Relaxed structures: Ag5Al2

Hydrostatic pressure was applied to Ag5Al2. The atoms and the lattice relaxed at each pressure.

Ag5Al2 (I4/mmm), unstable to distortion according to a learned potential, relaxed in PBEsol (our DFT code) (doubtful: the k-mesh, or the interpolation on it, may be too coarse):
{"group": "I4/mmm", "cell": {"a": 3.18, "c": 22.312}, "sites": [["Ag", "2a", 0, 0, 0], ["Ag", "4e", 0, 0, 0.2893], ["Ag", "4e", 0, 0, 0.4232], ["Al", "4e", 0, 0, 0.1431]]}

Ag5Al2 (I4/mmm), unstable to distortion according to a learned potential, relaxed in optB88-vdW (VASP) (doubtful: the k-mesh, or the interpolation on it, may be too coarse):
{"group": "I4/mmm", "cell": {"a": 3.194, "c": 23.213}, "sites": [["Ag", "2a", 0, 0, 0], ["Ag", "4e", 0, 0, 0.2897], ["Ag", "4e", 0, 0, 0.4228], ["Al", "4e", 0, 0, 0.1434]]}

Ag5Al2 (I4/mmm), unstable to distortion according to a learned potential, relaxed in r2SCAN+SOC (our DFT code) (doubtful: the k-mesh, or the interpolation on it, may be too coarse):
{"group": "I4/mmm", "cell": {"a": 3.157, "c": 23.18}, "sites": [["Ag", "2a", 0, 0, 0], ["Ag", "4e", 0, 0, 0.2894], ["Ag", "4e", 0, 0, 0.4227], ["Al", "4e", 0, 0, 0.1437]]}

Ag5Al2 (I4/mmm), unstable to distortion according to a learned potential, relaxed in HSE03 (our DFT code) (doubtful: the k-mesh, or the interpolation on it, may be too coarse):
{"group": "I4/mmm", "cell": {"a": 3.206, "c": 22.936}, "sites": [["Ag", "2a", 0, 0, 0], ["Ag", "4e", 0, 0, 0.2895], ["Ag", "4e", 0, 0, 0.4225], ["Al", "4e", 0, 0, 0.1435]]}

Ag5Al2 (I4/mmm), unstable to distortion according to a learned potential, relaxed in HSE06 (our DFT code) (doubtful: the k-mesh, or the interpolation on it, may be too coarse):
{"group": "I4/mmm", "cell": {"a": 3.203, "c": 22.907}, "sites": [["Ag", "2a", 0, 0, 0], ["Ag", "4e", 0, 0, 0.2895], ["Ag", "4e", 0, 0, 0.4225], ["Al", "4e", 0, 0, 0.1435]]}

Ag5Al2 (I4/mmm), at 2.5 GPa, relaxed in optB88-vdW (VASP) (doubtful: the k-mesh, or the interpolation on it, may be too coarse):
{"group": "I4/mmm", "cell": {"a": 3.181, "c": 22.83}, "sites": [["Ag", "2a", 0, 0, 0], ["Ag", "4e", 0, 0, 0.2896], ["Ag", "4e", 0, 0, 0.4228], ["Al", "4e", 0, 0, 0.1433]]}

Ag5Al2 (I4/mmm), at 2.5 GPa, relaxed in r2SCAN+SOC (our DFT code) (doubtful: the k-mesh, or the interpolation on it, may be too coarse):
{"group": "I4/mmm", "cell": {"a": 3.157, "c": 22.674}, "sites": [["Ag", "2a", 0, 0, 0], ["Ag", "4e", 0, 0, 0.2893], ["Ag", "4e", 0, 0, 0.4228], ["Al", "4e", 0, 0, 0.1435]]}

Ag5Al2 (I4/mmm), at 2.5 GPa, relaxed in HSE03 (our DFT code) (doubtful: the k-mesh, or the interpolation on it, may be too coarse):
{"group": "I4/mmm", "cell": {"a": 3.182, "c": 22.717}, "sites": [["Ag", "2a", 0, 0, 0], ["Ag", "4e", 0, 0, 0.2894], ["Ag", "4e", 0, 0, 0.4226], ["Al", "4e", 0, 0, 0.1435]]}

Ag5Al2 (I4/mmm), at 2.5 GPa, relaxed in HSE06 (our DFT code) (doubtful: the k-mesh, or the interpolation on it, may be too coarse):
{"group": "I4/mmm", "cell": {"a": 3.18, "c": 22.696}, "sites": [["Ag", "2a", 0, 0, 0], ["Ag", "4e", 0, 0, 0.2894], ["Ag", "4e", 0, 0, 0.4225], ["Al", "4e", 0, 0, 0.1435]]}

Ag5Al2 (I4/mmm), at 5 GPa, relaxed in r2SCAN (our DFT code) (doubtful: the k-mesh, or the interpolation on it, may be too coarse):
{"group": "I4/mmm", "cell": {"a": 3.142, "c": 22.464}, "sites": [["Ag", "2a", 0, 0, 0], ["Ag", "4e", 0, 0, 0.2893], ["Ag", "4e", 0, 0, 0.4228], ["Al", "4e", 0, 0, 0.1435]]}

Ag5Al2 (I4/mmm), at 5 GPa, relaxed in PBEsol (our DFT code) (doubtful: the k-mesh, or the interpolation on it, may be too coarse):
{"group": "I4/mmm", "cell": {"a": 3.142, "c": 22.0}, "sites": [["Ag", "2a", 0, 0, 0], ["Ag", "4e", 0, 0, 0.2893], ["Ag", "4e", 0, 0, 0.4232], ["Al", "4e", 0, 0, 0.1432]]}

Ag5Al2 (I4/mmm), at 5 GPa, relaxed in optB88-vdW (VASP) (doubtful: the k-mesh, or the interpolation on it, may be too coarse):
{"group": "I4/mmm", "cell": {"a": 3.164, "c": 22.594}, "sites": [["Ag", "2a", 0, 0, 0], ["Ag", "4e", 0, 0, 0.2896], ["Ag", "4e", 0, 0, 0.4228], ["Al", "4e", 0, 0, 0.1433]]}

Ag5Al2 (I4/mmm), at 5 GPa, relaxed in r2SCAN+SOC (our DFT code) (doubtful: the k-mesh, or the interpolation on it, may be too coarse):
{"group": "I4/mmm", "cell": {"a": 3.141, "c": 22.463}, "sites": [["Ag", "2a", 0, 0, 0], ["Ag", "4e", 0, 0, 0.2893], ["Ag", "4e", 0, 0, 0.4228], ["Al", "4e", 0, 0, 0.1435]]}

Ag5Al2 (I4/mmm), at 5 GPa, relaxed in HSE03 (our DFT code) (doubtful: the k-mesh, or the interpolation on it, may be too coarse):
{"group": "I4/mmm", "cell": {"a": 3.162, "c": 22.523}, "sites": [["Ag", "2a", 0, 0, 0], ["Ag", "4e", 0, 0, 0.2894], ["Ag", "4e", 0, 0, 0.4226], ["Al", "4e", 0, 0, 0.1435]]}

Ag5Al2 (I4/mmm), at 5 GPa, relaxed in HSE06 (our DFT code) (doubtful: the k-mesh, or the interpolation on it, may be too coarse):
{"group": "I4/mmm", "cell": {"a": 3.159, "c": 22.508}, "sites": [["Ag", "2a", 0, 0, 0], ["Ag", "4e", 0, 0, 0.2894], ["Ag", "4e", 0, 0, 0.4226], ["Al", "4e", 0, 0, 0.1434]]}

Ag5Al2 (I4/mmm), at 7.5 GPa, relaxed in r2SCAN (our DFT code) (doubtful: the k-mesh, or the interpolation on it, may be too coarse):
{"group": "I4/mmm", "cell": {"a": 3.126, "c": 22.296}, "sites": [["Ag", "2a", 0, 0, 0], ["Ag", "4e", 0, 0, 0.2893], ["Ag", "4e", 0, 0, 0.4229], ["Al", "4e", 0, 0, 0.1435]]}

Ag5Al2 (I4/mmm), at 7.5 GPa, relaxed in PBEsol (our DFT code) (doubtful: the k-mesh, or the interpolation on it, may be too coarse):
{"group": "I4/mmm", "cell": {"a": 3.124, "c": 21.876}, "sites": [["Ag", "2a", 0, 0, 0], ["Ag", "4e", 0, 0, 0.2893], ["Ag", "4e", 0, 0, 0.4232], ["Al", "4e", 0, 0, 0.1432]]}

Ag5Al2 (I4/mmm), at 7.5 GPa, relaxed in optB88-vdW (VASP) (doubtful: the k-mesh, or the interpolation on it, may be too coarse):
{"group": "I4/mmm", "cell": {"a": 3.145, "c": 22.428}, "sites": [["Ag", "2a", 0, 0, 0], ["Ag", "4e", 0, 0, 0.2895], ["Ag", "4e", 0, 0, 0.4228], ["Al", "4e", 0, 0, 0.1434]]}

Ag5Al2 (I4/mmm), at 7.5 GPa, relaxed in r2SCAN+SOC (our DFT code) (doubtful: the k-mesh, or the interpolation on it, may be too coarse):
{"group": "I4/mmm", "cell": {"a": 3.125, "c": 22.29}, "sites": [["Ag", "2a", 0, 0, 0], ["Ag", "4e", 0, 0, 0.2893], ["Ag", "4e", 0, 0, 0.4229], ["Al", "4e", 0, 0, 0.1435]]}

Ag5Al2 (I4/mmm), at 7.5 GPa, relaxed in HSE03 (our DFT code) (doubtful: the k-mesh, or the interpolation on it, may be too coarse):
{"group": "I4/mmm", "cell": {"a": 3.143, "c": 22.365}, "sites": [["Ag", "2a", 0, 0, 0], ["Ag", "4e", 0, 0, 0.2894], ["Ag", "4e", 0, 0, 0.4226], ["Al", "4e", 0, 0, 0.1434]]}

Ag5Al2 (I4/mmm), at 7.5 GPa, relaxed in HSE06 (our DFT code) (doubtful: the k-mesh, or the interpolation on it, may be too coarse):
{"group": "I4/mmm", "cell": {"a": 3.141, "c": 22.348}, "sites": [["Ag", "2a", 0, 0, 0], ["Ag", "4e", 0, 0, 0.2894], ["Ag", "4e", 0, 0, 0.4226], ["Al", "4e", 0, 0, 0.1434]]}
